Computed properties of Pb4Hf3O10 (I4/mmm)

This crystal was built from Sr4Hf3O10 (I4/mmm) by replacing Sr by Pb.

r2SCAN: meta-GGA DFT (VASP), gave the structure
HSE06: hybrid DFT (VASP), at the r2SCAN geometry
PBEsol: plane-wave DFT (VASP), relaxed for itself

Computing times, on virtual CPUs of a shared Intel Xeon server
Method | k-points | One run
r2SCAN (VASP) | 5×5×5 | 5.2 min on 2 CPUs
PBEsol (VASP) | 5×5×5 | 3.5 min on 2 CPUs
mBJ (VASP) | 5×5×5 | 10 min on 1 CPU
MGGAC (VASP) | 5×5×5 | 12 min on 1 CPU
HSE06 (VASP) | 3×3×3 | 10 min on 16 CPUs
One run is the wall time to compute the 17-atom cell from scratch, at fixed geometry with those k-points, plus any analysis of its bands, orbitals and charges, which differs between methods.

A machine-learned potential finds that this structure, once disturbed, distorts and gains at least 36 meV per atom. Spin-orbit coupling is left out of the properties listed below, though the crystal holds Pb.

The crystal is tetragonal (I4/mmm). Its primitive cell in POSCAR format:
Pb4Hf3O10
1.0
0 -4.1138 0
-4.1138 0 0
2.0569 -2.0569 -14.6206
O Pb Hf
10 4 3
Direct
0.5 0 0
0 0.5 0
0.0705 0.9295 0.859
0.9295 0.0705 0.141
0.2127 0.7873 0.5746
0.7873 0.2127 0.4254
0.6398 0.8602 0.7203
0.3602 0.1398 0.2797
0.1398 0.3602 0.7203
0.8602 0.6398 0.2797
0.2935 0.7065 0.4129
0.7065 0.2935 0.5871
0.43 0.57 0.1399
0.57 0.43 0.8601
0 0 0
0.1411 0.8589 0.7179
0.8589 0.1411 0.2821

Method | Band gap (eV) | Formation energy (eV/atom) | Volume per atom (Å³) | Harmonic-mean electron mass (m_e)
r2SCAN | 2.58 | −2.608 | 14.55 | 0.414
HSE06 | 3.16 | n/a | n/a | n/a
PBEsol | 2.11 | −2.428 | 14.41 | 0.382

In r2SCAN the gap is direct; the valence edge is mainly O p and Pb s; the conduction edge is mainly Pb p.

At 0 K, the machine-learned potential MACE-MPA-0 finds it unstable, with imaginary vibration at the zone centre (down to 96i cm⁻¹).